Computed properties of Cd3Hg3SSe5 (P3m1)

This crystal was derived from Cd3Zn3SSe5 (P3m1; itself made from CdSe by substitution) by replacing Zn by Hg.

Method
We optimised the atoms and lattice with plane-wave PBE, keeping the symmetry. We then ran the hybrid HSEsol on the result. For comparison we relaxed it with the machine-learned potential PET-OMAD-S.

Computing times, on virtual CPUs of a shared Intel Xeon (Granite Rapids) server
Method | k-points | One run
PBE | 7×7×1 | 2.7 min on 1 CPU
HSEsol | 4×4×1 | 5.2 min on 2 CPUs
PET-OMAD-S | n/a | under 1 s on 1 CPU
One run is the wall time to compute the 12-atom cell from scratch, at fixed geometry with those k-points, plus any analysis of its bands, orbitals and charges, which differs between methods.

Spin-orbit coupling is left out of the properties listed below, though the crystal holds Hg. The formation energy's elemental references include the S8 molecule.

Properties
Property | PBE | HSEsol | PET-OMAD-S
Band gap (eV) | 0.00 | 0.34 | n/a
Formation energy (eV/atom) | −0.412 | n/a | −0.384
Volume per atom (Å³) | 29.59 | n/a | 27.88
Bulk modulus (GPa) | 44 | n/a | 52
Highest TO phonon at Γ (cm⁻¹) | 237 | n/a | 252

It has no band gap in PBE. The force field Stillinger-Weber disagrees on the highest TO phonon at Γ, giving 351 cm⁻¹.

Stability
At 0 K, PBE finds no imaginary vibration at the zone centre.

Structure
The crystal is trigonal (P3m1). Its primitive cell in extended XYZ format, in Å:
12
Lattice="4.3725 0 0 -2.1863 3.7867 0 0 0 21.4471" pbc="T T T"
S 0 2.524 9.869
Hg 0 2.524 7.264
Hg 0 2.524 14.222
Hg 2.186 1.262 17.882
Se 2.186 1.262 6.322
Se 0 2.524 2.733
Se 2.186 1.262 13.287
Se 2.186 1.262 20.592
Se 0 2.524 16.934
Cd 2.186 1.262 3.629
Cd 2.186 1.262 10.58
Cd 0 2.524 0.043